Relaxed structures: Ge2As2Te5

In Ge2As2Te5, one Ge atom in 8 was replaced by Cr, Mo or Pd. All runs used one cell of 36 atoms, in which the atoms and the lattice relaxed.

Cr substituting for Ge in Ge2As2Te5 (P-3m1), 1 in 8, spin-polarized, relaxed in r2SCAN+rVV10:
{"group": "P3m1", "cell": {"a": 8.203, "c": 16.752}, "sites": [["As", "1c", "2/3", "1/3", 0.32], ["As", "1c", "2/3", "1/3", 0.6871], ["As", "3d", 0.1656, 0.3312, 0.681], ["As", "3d", 0.1659, 0.3317, 0.315], ["Cr", "1a", 0, 0, 0.1049], ["Ge", "1b", "1/3", "2/3", 0.897], ["Ge", "3d", 0.0004, 0.5002, 0.1048], ["Ge", "3d", 0.3342, 0.1671, 0.8945], ["Te", "1a", 0, 0, 0.4087], ["Te", "1a", 0, 0, 0.7937], ["Te", "1b", "1/3", "2/3", 0.2063], ["Te", "1b", "1/3", "2/3", 0.5894], ["Te", "1c", "2/3", "1/3", 0.0005], ["Te", "3d", 0.0001, 0.5001, 0.4082], ["Te", "3d", 0.0011, 0.5006, 0.7956], ["Te", "3d", 0.1618, 0.3235, 0.0046], ["Te", "3d", 0.323, 0.1615, 0.2026], ["Te", "3d", 0.3349, 0.1675, 0.5912]]}

Cr substituting for Ge in Ge2As2Te5 (P-3m1), 1 in 8, spin-polarized, relaxed in rVV10:
{"group": "P3m1", "cell": {"a": 8.439, "c": 16.774}, "sites": [["As", "1c", "2/3", "1/3", 0.3322], ["As", "1c", "2/3", "1/3", 0.6706], ["As", "3d", 0.1645, 0.329, 0.3195], ["As", "3d", 0.1662, 0.3325, 0.6755], ["Cr", "1a", 0, 0, 0.1083], ["Ge", "1b", "1/3", "2/3", 0.8866], ["Ge", "3d", 0.0026, 0.5013, 0.1056], ["Ge", "3d", 0.333, 0.1665, 0.8934], ["Te", "1a", 0, 0, 0.4156], ["Te", "1a", 0, 0, 0.7902], ["Te", "1b", "1/3", "2/3", 0.2119], ["Te", "1b", "1/3", "2/3", 0.5836], ["Te", "1c", "2/3", "1/3", 0.0013], ["Te", "3d", 0.0002, 0.5001, 0.416], ["Te", "3d", 0.0024, 0.5012, 0.7921], ["Te", "3d", 0.1581, 0.3161, 0.0091], ["Te", "3d", 0.3148, 0.1574, 0.2063], ["Te", "3d", 0.3335, 0.1667, 0.5824]]}

Mo substituting for Ge in Ge2As2Te5 (P-3m1), 1 in 8, spin-polarized, relaxed in r2SCAN+rVV10:
{"group": "P3m1", "cell": {"a": 8.21, "c": 16.812}, "sites": [["As", "1c", "2/3", "1/3", 0.3306], ["As", "1c", "2/3", "1/3", 0.6742], ["As", "3d", 0.1646, 0.3292, 0.3133], ["As", "3d", 0.166, 0.3321, 0.6839], ["Ge", "1b", "1/3", "2/3", 0.8835], ["Ge", "3d", 0.0025, 0.5013, 0.1045], ["Ge", "3d", 0.3331, 0.1665, 0.8963], ["Mo", "1a", 0, 0, 0.104], ["Te", "1a", 0, 0, 0.4072], ["Te", "1a", 0, 0, 0.7952], ["Te", "1b", "1/3", "2/3", 0.2063], ["Te", "1b", "1/3", "2/3", 0.593], ["Te", "1c", "2/3", "1/3", 0.001], ["Te", "3d", 0.1609, 0.3218, 0.0062], ["Te", "3d", 0.3206, 0.1603, 0.2019], ["Te", "3d", 0.3312, 0.1656, 0.59], ["Te", "3d", 0.5002, 0.0004, 0.4099], ["Te", "3d", 0.5003, 0.0005, 0.7956]]}

Mo substituting for Ge in Ge2As2Te5 (P-3m1), 1 in 8, spin-polarized, relaxed in rVV10:
{"group": "P3m1", "cell": {"a": 8.47, "c": 16.76}, "sites": [["As", "1c", "2/3", "1/3", 0.3385], ["As", "1c", "2/3", "1/3", 0.6666], ["As", "3d", 0.1643, 0.3286, 0.3195], ["As", "3d", 0.1658, 0.3317, 0.6744], ["Ge", "1b", "1/3", "2/3", 0.8836], ["Ge", "3d", 0.0035, 0.5018, 0.1045], ["Ge", "3d", 0.3346, 0.1673, 0.8912], ["Mo", "1a", 0, 0, 0.1083], ["Te", "1a", 0, 0, 0.4154], ["Te", "1a", 0, 0, 0.792], ["Te", "1b", "1/3", "2/3", 0.2129], ["Te", "1b", "1/3", "2/3", 0.5854], ["Te", "1c", "2/3", "1/3", 0.0029], ["Te", "3d", 0.0014, 0.5007, 0.792], ["Te", "3d", 0.1595, 0.319, 0.0094], ["Te", "3d", 0.3146, 0.1573, 0.2079], ["Te", "3d", 0.3326, 0.1663, 0.5815], ["Te", "3d", 0.5001, 0.0003, 0.4177]]}

Pd substituting for Ge in Ge2As2Te5 (P-3m1), 1 in 8, relaxed in r2SCAN+rVV10:
{"group": "P3m1", "cell": {"a": 8.158, "c": 16.635}, "sites": [["As", "1c", "2/3", "1/3", 0.3026], ["As", "1c", "2/3", "1/3", 0.696], ["As", "3d", 0.1642, 0.3285, 0.6747], ["As", "3d", 0.1684, 0.3368, 0.322], ["Ge", "1b", "1/3", "2/3", 0.9151], ["Ge", "3d", 0.3349, 0.1675, 0.8926], ["Ge", "3d", 0.5011, 0.0022, 0.107], ["Pd", "1a", 0, 0, 0.1055], ["Te", "1a", 0, 0, 0.4153], ["Te", "1a", 0, 0, 0.7912], ["Te", "1b", "1/3", "2/3", 0.2088], ["Te", "1b", "1/3", "2/3", 0.5826], ["Te", "1c", "2/3", "1/3", 0.9994], ["Te", "3d", 0.0025, 0.5012, 0.7944], ["Te", "3d", 0.161, 0.3219, 0.0038], ["Te", "3d", 0.3242, 0.1621, 0.2031], ["Te", "3d", 0.3367, 0.1683, 0.5861], ["Te", "3d", 0.5024, 0.0048, 0.4108]]}

Pd substituting for Ge in Ge2As2Te5 (P-3m1), 1 in 8, relaxed in rVV10:
{"group": "P3m1", "cell": {"a": 8.379, "c": 16.813}, "sites": [["As", "1c", "2/3", "1/3", 0.3067], ["As", "1c", "2/3", "1/3", 0.6932], ["As", "3d", 0.1643, 0.3285, 0.6686], ["As", "3d", 0.1683, 0.3366, 0.3272], ["Ge", "1b", "1/3", "2/3", 0.9173], ["Ge", "3d", 0.3348, 0.1674, 0.8903], ["Ge", "3d", 0.5015, 0.003, 0.1087], ["Pd", "1a", 0, 0, 0.1077], ["Te", "1a", 0, 0, 0.4206], ["Te", "1a", 0, 0, 0.7871], ["Te", "1b", "1/3", "2/3", 0.2129], ["Te", "1b", "1/3", "2/3", 0.5758], ["Te", "1c", "2/3", "1/3", 0.9996], ["Te", "3d", 0.0025, 0.5013, 0.7903], ["Te", "3d", 0.1601, 0.3202, 0.0045], ["Te", "3d", 0.3223, 0.1612, 0.2065], ["Te", "3d", 0.3371, 0.1686, 0.5809], ["Te", "3d", 0.5026, 0.0052, 0.416]]}
